Computed properties of Ca2HfZrS6 (R3)

This crystal was modelled from CaZrS3 (R32; itself made from Y2O3 by substitution) by replacing 50% of the Zr by Hf in an ordered pattern.

The geometry is from PBE (VASP, 450 eV cutoff) under symmetry constraints. Single-point runs followed with G0W0@PBE (VASP). Values from the machine-learned potential PET-MAD-S 1.6+D3(BJ) follow a separate relaxation.

Computing times, on virtual CPUs of a shared server
Method | k-points | One run
PBE (VASP) | 5×5×5 | not given
r2SCAN (GPAW) | 5×5×5 | 7.1 min on 6 CPUs
HSE06@PBE (GPAW) | 3×3×3 | 3.8 min on 2 CPUs
G0W0@PBE (VASP) | 2×2×2 | not given
PET-MAD-S 1.6+D3(BJ) | n/a | under 1 s on 1 CPU
One run is the wall time to compute the 10-atom cell from scratch, at fixed geometry with those k-points, plus any analysis of its bands, orbitals and charges, which differs between methods.

The G0W0@PBE gap is rough, as its k-mesh is coarse. The formation energy's elemental references include the S8 molecule.

{"space_group": "R3 (No. 146, hexagonal axes)", "abc_angstrom": [6.795, 6.795, 17.919], "angles": [90, 90, 120], "sites": [["S", "9b", 0.3322, 0.3836, 0.1673], ["S", "9b", 0.3404, 0.0032, 0], ["Ca", "3a", 0, 0, 0.1], ["Ca", "3a", 0, 0, 0.9], ["Hf", "3a", 0, 0, 0.5951], ["Zr", "3a", 0, 0, 0.4029]]}

Ca has 6 S at 2.73 to 2.92 Å; Hf has 6 S at 2.56 to 2.57 Å; Zr has 6 S at 2.58 to 2.60 Å.

At 0 K, PBE finds no imaginary vibration at the zone centre.

Band gap (eV): PBE gives 1.60, G0W0@PBE gives 2.66
Formation energy (eV/atom): PBE gives −1.718, PET-MAD-S 1.6+D3(BJ) gives −2.089
Volume per atom (Å³): PBE gives 23.88, PET-MAD-S 1.6+D3(BJ) gives 23.29
Bulk modulus (GPa): PBE gives 67, PET-MAD-S 1.6+D3(BJ) gives 74
Shear modulus (GPa): PBE gives 26, PET-MAD-S 1.6+D3(BJ) gives 30

In PBE the gap is direct; the valence edge is mainly S p; the conduction edge is mainly Zr d and Hf d.